Relaxed structures: Rh

In pure Rh, a fraction x of the Rh atoms was replaced by Ag. Every composition used one cell of 4 atoms, and the atoms and the lattice relaxed.

Rh (Fm-3m), relaxed in optB86b-vdW (VASP):
{"group": "Fm-3m", "cell": {"a": 3.802}, "sites": [["Rh", "4a", 0, 0, 0]]}

Rh (Fm-3m), relaxed in LAK (VASP):
{"group": "Fm-3m", "cell": {"a": 3.875}, "sites": [["Rh", "4a", 0, 0, 0]]}

AgRh3 (Pm-3m), relaxed in PBEsol (GPAW):
{"group": "Pm-3m", "cell": {"a": 3.857}, "sites": [["Ag", "1a", 0, 0, 0], ["Rh", "3c", 0, 0.5, 0.5]]}

AgRh (P4/mmm), spin-polarized, relaxed in PBEsol (GPAW):
{"group": "P4/mmm", "cell": {"a": 2.692, "c": 4.179}, "sites": [["Ag", "1a", 0, 0, 0], ["Rh", "1d", 0.5, 0.5, 0.5]]}

AgRh (P4/mmm), spin-polarized, relaxed in optB86b-vdW (VASP):
{"group": "P4/mmm", "cell": {"a": 2.704, "c": 4.218}, "sites": [["Ag", "1a", 0, 0, 0], ["Rh", "1d", 0.5, 0.5, 0.5]]}

AgRh (P4/mmm), spin-polarized, relaxed in LAK (VASP) (doubtful):
{"group": "P4/mmm", "cell": {"a": 2.778, "c": 4.474}, "sites": [["Ag", "1a", 0, 0, 0], ["Rh", "1d", 0.5, 0.5, 0.5]]}

Ag3Rh (Pm-3m), relaxed in PBEsol (GPAW):
{"group": "Pm-3m", "cell": {"a": 3.988}, "sites": [["Ag", "3d", 0, 0, 0.5], ["Rh", "1b", 0.5, 0.5, 0.5]]}
